Computed properties of NaScSTe (Cc)

NaScSTe was built from AgAlSTe (Cc) by replacing Al by Ga, then replacing Ag by Na, then replacing Ga by Sc.

How was it computed?
The geometry is from r2SCAN (our DFT code, 500 eV cutoff) under symmetry constraints. Single-point runs followed with the hybrid HSE06 (our DFT code). Values from PBEsol (our DFT code) follow a separate relaxation.

Computing times, on virtual CPUs of a shared AMD EPYC server
Method | k-points | One run
r2SCAN (our DFT code) | 5×5×6 | 73 s on 1 CPU
PBEsol (our DFT code) | 5×5×6 | 58 s on 1 CPU
r2SCAN+SOC (our DFT code) | 5×5×6 | 96 s on 2 CPUs
DD-r2SCANH (our DFT code) | 3×3×3 | 78 s on 1 CPU
HSE06 (our DFT code) | 3×3×3 | 76 s on 1 CPU
One run is the wall time to compute the 8-atom cell from scratch, at fixed geometry with those k-points, plus any analysis of its bands, orbitals and charges, which differs between methods. One run of DD-r2SCANH (our DFT code) leaves out the run for its permittivity. Semilocal runs correct the energies, forces and stresses of HSE06 (our DFT code) for a coarse k-mesh, and a single run's time leaves them out.

The cell's proportions changed by 43% as it relaxed. To within 0.02 Å, the relaxed crystal has the higher symmetry Ima2. In a test of crystals so near a higher symmetry, about one in twenty had stopped over 1 meV per atom short of its minimum. Spin-orbit coupling is left out of the properties listed below, though the crystal holds Te. The formation energy's elemental references include the S8 molecule. The HSE06 k-mesh is coarse, which can put its gap about 0.05 eV off.

Where are the atoms?
The crystal is monoclinic (Cc). Its primitive cell in POSCAR format:
NaScSTe
1.0
4.2442 -5.7189 -0.3224
4.2442 5.7189 -0.3224
-4.309 0 4.579
Sc S Na Te
2 2 2 2
Direct
0.6906 0.4769 0.556
0.4769 0.6906 0.056
0.6861 0.4814 0.1674
0.4814 0.6861 0.6674
0.9421 0.2255 0.1319
0.2255 0.9421 0.6319
0.9428 0.2247 0.6376
0.2247 0.9428 0.1376

What does the calculation predict?
Property | Method and value
Band gap (eV) | r2SCAN gives 1.88, HSE06 gives 2.44, PBEsol gives 1.49
Formation energy (eV/atom) | r2SCAN gives −1.610, PBEsol gives −1.368
Volume per atom (Å³) | r2SCAN gives 25.80, PBEsol gives 24.88
Mean static permittivity | r2SCAN gives 12.6, PBEsol gives 13.8
Bulk modulus (GPa) | PBEsol gives 30

In r2SCAN the gap is indirect; the valence edge is mainly Te p; the conduction edge is mainly Sc d. MS-B86bl in the program VASP has no result, as its relaxation didn't settle in 14 steps.

What is known of its stability?
At 0 K, r2SCAN finds no imaginary vibration at the zone centre.